V2Bi5O12 (C2/m)

The starting structure is a calculated one from the Alexandria database (agm003368579).

Method
Structure relaxed by r2SCAN in the program VASP. Also run on that structure: the hybrid HSE06 (VASP) and the hybrid HSE12s (VASP). Relaxed separately: PBEsol (Quantum ESPRESSO).

Computing times, on virtual CPUs of a shared Intel Xeon server
Method | k-points | One run
r2SCAN (VASP) | 4×4×3 | not given
r2SCAN (GPAW) | 4×4×3 | 41 min on 8 CPUs
PBEsol (Quantum ESPRESSO) | 4×4×3 | not given
HLE17 (VASP) | 4×4×3 | not given
HSE12s (VASP) | 2×2×2 | not given
HSE06 (VASP) | 2×2×2 | not given
One run is the wall time to compute the 19-atom cell from scratch, at fixed geometry with those k-points, plus any analysis of its bands, orbitals and charges, which differs between methods.

Spin-orbit coupling is left out of the properties listed below, though the crystal holds Bi. HSE12s is a refit of the screened hybrid HSE06, with more exact exchange of half the range. The spins were started parallel.

Properties
Property | Method and value
Band gap (eV) | r2SCAN gives 0.57, HSE06 gives 1.18, PBEsol gives 0.30, HSE12s gives 0.85
Formation energy (eV/atom) | r2SCAN gives −1.754, PBEsol gives −1.657
Spin moment per atom (μB) | r2SCAN gives 0.05, HSE06 gives 0.05, PBEsol gives 0.05, HSE12s gives 0.05
Volume per atom (Å³) | r2SCAN gives 14.06, PBEsol gives 13.89
Harmonic-mean hole mass (m_e) | r2SCAN gives 1.36

In r2SCAN the valence edge is mainly V d and O p; the conduction edge is mainly V d.

Stability
In r2SCAN an antiparallel order lies 38 meV per V atom lower and has a gap of 0.82 eV.

Structure
data_V2Bi5O12
_symmetry_space_group_name_H-M 'C2/m'
_symmetry_Int_Tables_number 12
_cell_length_a 12.592
_cell_length_b 5.928
_cell_length_c 7.483
_cell_angle_alpha 90
_cell_angle_beta 107.02
_cell_angle_gamma 90
loop_
_atom_site_label
_atom_site_fract_x
_atom_site_fract_y
_atom_site_fract_z
O1 0.0006 0 0.6794
O2 0.5016 0 0.3279
O3 0.1516 0.2552 0.0772
O4 0.1517 0.2534 0.576
V1 0 0.228 0.5
Bi1 0 0 0
Bi2 0.3117 0 0.6685
Bi3 0.3138 0 0.1444

V has 6 O at 1.83 to 2.07 Å.